Relaxed structures: CsHSO4

In CsHSO4, a fraction x of the S atoms was replaced by Se. Every composition used one cell of 28 atoms with 4 of these sites, and the atoms and the lattice relaxed.

Cs4H4SeS3O16 (P1), relaxed in PBEsol (VASP):
28
Lattice="8.2241 0.0067 -0.0551 0.0047 5.8436 -0.0067 -5.4762 -0.0155 9.666" pbc="T T T"
O 3.112 1.532 0.582
S 5.654 4.308 0.927
O 6.525 5.616 1.063
O 6.597 3.171 1.192
Cs 1.513 4.344 1.529
O 4.609 4.367 1.943
H 6.778 5.816 2.072
H -1.308 2.88 2.601
O 0.897 1.454 2.817
Cs 3.99 1.41 3.404
O -1.098 0.236 3.512
O -1.065 2.683 3.624
S -0.183 1.389 3.798
O 2.535 4.45 4.375
O 0.221 1.396 5.19
S 2.914 4.451 5.773
O 3.774 3.152 5.969
O 3.839 5.595 6.072
Cs -1.194 4.421 6.21
O 1.819 4.407 6.737
H 4.019 2.998 7.008
O -1.71 1.46 7.529
H -4.072 5.782 7.507
Cs 1.265 1.51 8.145
O -3.916 2.801 8.421
O -3.85 0.094 8.546
Se -2.861 1.523 8.697
O -0.265 4.281 9.213

CsHSeO4 (P21/c), relaxed in PBEsol (VASP):
{"group": "P2_1/c", "cell": {"a": 8.334, "b": 6.047, "c": 11.307, "beta": 120.78}, "sites": [["Cs", "4e", 0.2762, 0.7358, 0.147], ["H", "4e", 0.0295, 0.0039, 0.778], ["O", "4e", 0.1071, 0.0243, 0.3649], ["O", "4e", 0.1333, 0.0292, 0.884], ["O", "4e", 0.3114, 0.2444, 0.2747], ["O", "4e", 0.4308, 0.2252, 0.5547], ["Se", "4e", 0.2581, 0.2312, 0.3957]]}
